Relaxed structures: Sr2ZrTiO6

The amount of F in Sr2ZrTiO6 was varied, by putting it in place of one O atom (4-fold site) in cells of 20 and 10 atoms. In each cell the atoms and the lattice relaxed.

F substituting for O (4-fold site) in Sr2ZrTiO6 (I4/m), 8.33% F, relaxed in PBEsol (Quantum ESPRESSO):
20
Lattice="5.6491 -0.0344 0 0.0344 -5.6354 0 0 0 -8.0923" pbc="T T T"
Sr 0.032 -2.816 -6.187
O 5.663 -5.643 -6.101
Sr 2.829 -0.019 -6.128
O 2.856 -2.849 -5.999
O 1.784 -4.501 -4.046
F 4.574 -3.888 -4.046
Ti 2.732 -2.773 -4.046
O 1.134 -1.774 -4.046
O 3.904 -1.172 -4.046
Zr 0.049 -0.085 -4.046
O 2.856 -2.849 -2.094
O 5.663 -5.643 -1.992
Sr 2.829 -0.019 -1.964
Sr 0.032 -2.816 -1.905
Ti 5.68 -5.66 0
O 4.082 -4.507 0
O 1.176 -4.047 0
Zr 2.854 -2.839 0
O 4.517 -1.624 0
O 1.592 -1.174 0

F substituting for O (4-fold site) in Sr2ZrTiO6 (I4/m), 16.7% F, spin-polarized, relaxed in PBEsol (Quantum ESPRESSO):
10
Lattice="5.6756 -0.0636 0 0.0637 -5.647 0 2.8696 -2.8553 -4.0755" pbc="T T T"
Sr 2.929 -5.696 -2.093
O 2.855 -2.831 -2.077
O 5.725 -5.686 -1.998
Sr 5.735 -2.904 -1.982
Ti 5.634 -5.643 0
O 4.025 -4.62 0
O 1.134 -3.977 0
Zr 2.934 -2.949 0
O 4.617 -1.726 0
F 1.716 -1.087 0
